Relaxed structures: Nb8Fe

Hydrostatic pressure was applied to Nb8Fe. The atoms and the lattice relaxed at each pressure.

Nb8Fe (Fmmm), relaxed in r2SCAN+rVV10:
{"group": "Fmmm", "cell": {"a": 4.562, "b": 9.766, "c": 13.701}, "sites": [["Fe", "4a", 0, 0, 0], ["Nb", "8h", 0, 0.1595, 0.5], ["Nb", "8i", 0, 0, 0.3362], ["Nb", "16m", 0, 0.1629, 0.1624]]}

Nb8Fe (Fmmm), relaxed in HSE06:
{"group": "Fmmm", "cell": {"a": 4.547, "b": 9.806, "c": 13.686}, "sites": [["Fe", "4a", 0, 0, 0], ["Nb", "8h", 0, 0.1564, 0.5], ["Nb", "8i", 0, 0, 0.336], ["Nb", "16m", 0, 0.1626, 0.1615]]}

Nb8Fe (Fmmm), at 2 GPa, relaxed in r2SCAN:
{"group": "Fmmm", "cell": {"a": 4.555, "b": 9.756, "c": 13.698}, "sites": [["Fe", "4a", 0, 0, 0], ["Nb", "8h", 0, 0.1596, 0.5], ["Nb", "8i", 0, 0, 0.3363], ["Nb", "16m", 0, 0.1629, 0.1624]]}

Nb8Fe (Fmmm), at 2 GPa, relaxed in PBEsol:
{"group": "Fmmm", "cell": {"a": 4.512, "b": 9.656, "c": 13.606}, "sites": [["Fe", "4a", 0, 0, 0], ["Nb", "8h", 0, 0.1608, 0.5], ["Nb", "8i", 0, 0, 0.3365], ["Nb", "16m", 0, 0.1632, 0.1629]]}

Nb8Fe (Fmmm), at 2 GPa, relaxed in r2SCAN+rVV10:
{"group": "Fmmm", "cell": {"a": 4.543, "b": 9.73, "c": 13.661}, "sites": [["Fe", "4a", 0, 0, 0], ["Nb", "8h", 0, 0.1597, 0.5], ["Nb", "8i", 0, 0, 0.3363], ["Nb", "16m", 0, 0.1629, 0.1625]]}

Nb8Fe (Fmmm), at 2 GPa, relaxed in HSE06:
{"group": "Fmmm", "cell": {"a": 4.528, "b": 9.769, "c": 13.656}, "sites": [["Fe", "4a", 0, 0, 0], ["Nb", "8h", 0, 0.1565, 0.5], ["Nb", "8i", 0, 0, 0.3361], ["Nb", "16m", 0, 0.1626, 0.1616]]}

Nb8Fe (Fmmm), at 4 GPa, relaxed in r2SCAN:
{"group": "Fmmm", "cell": {"a": 4.536, "b": 9.722, "c": 13.662}, "sites": [["Fe", "4a", 0, 0, 0], ["Nb", "8h", 0, 0.1597, 0.5], ["Nb", "8i", 0, 0, 0.3364], ["Nb", "16m", 0, 0.1629, 0.1625]]}

Nb8Fe (Fmmm), at 4 GPa, relaxed in PBEsol:
{"group": "Fmmm", "cell": {"a": 4.495, "b": 9.624, "c": 13.567}, "sites": [["Fe", "4a", 0, 0, 0], ["Nb", "8h", 0, 0.161, 0.5], ["Nb", "8i", 0, 0, 0.3365], ["Nb", "16m", 0, 0.1632, 0.163]]}

Nb8Fe (Fmmm), at 4 GPa, relaxed in r2SCAN+rVV10:
{"group": "Fmmm", "cell": {"a": 4.525, "b": 9.697, "c": 13.624}, "sites": [["Fe", "4a", 0, 0, 0], ["Nb", "8h", 0, 0.1599, 0.5], ["Nb", "8i", 0, 0, 0.3364], ["Nb", "16m", 0, 0.1629, 0.1626]]}

Nb8Fe (Fmmm), at 4 GPa, relaxed in HSE06:
{"group": "Fmmm", "cell": {"a": 4.51, "b": 9.735, "c": 13.619}, "sites": [["Fe", "4a", 0, 0, 0], ["Nb", "8h", 0, 0.1568, 0.5], ["Nb", "8i", 0, 0, 0.3362], ["Nb", "16m", 0, 0.1626, 0.1617]]}

Nb8Fe (Fmmm), at 8 GPa, relaxed in r2SCAN:
{"group": "Fmmm", "cell": {"a": 4.502, "b": 9.659, "c": 13.588}, "sites": [["Fe", "4a", 0, 0, 0], ["Nb", "8h", 0, 0.1601, 0.5], ["Nb", "8i", 0, 0, 0.3366], ["Nb", "16m", 0, 0.1629, 0.1627]]}

Nb8Fe (Fmmm), at 8 GPa, relaxed in PBEsol:
{"group": "Fmmm", "cell": {"a": 4.464, "b": 9.563, "c": 13.49}, "sites": [["Fe", "4a", 0, 0, 0], ["Nb", "8h", 0, 0.1613, 0.5], ["Nb", "8i", 0, 0, 0.3367], ["Nb", "16m", 0, 0.1632, 0.1632]]}

Nb8Fe (Fmmm), at 8 GPa, relaxed in r2SCAN+rVV10:
{"group": "Fmmm", "cell": {"a": 4.491, "b": 9.635, "c": 13.551}, "sites": [["Fe", "4a", 0, 0, 0], ["Nb", "8h", 0, 0.1603, 0.5], ["Nb", "8i", 0, 0, 0.3366], ["Nb", "16m", 0, 0.1629, 0.1628]]}

Nb8Fe (Fmmm), at 8 GPa, relaxed in HSE06:
{"group": "Fmmm", "cell": {"a": 4.477, "b": 9.671, "c": 13.546}, "sites": [["Fe", "4a", 0, 0, 0], ["Nb", "8h", 0, 0.1572, 0.5], ["Nb", "8i", 0, 0, 0.3363], ["Nb", "16m", 0, 0.1625, 0.1619]]}
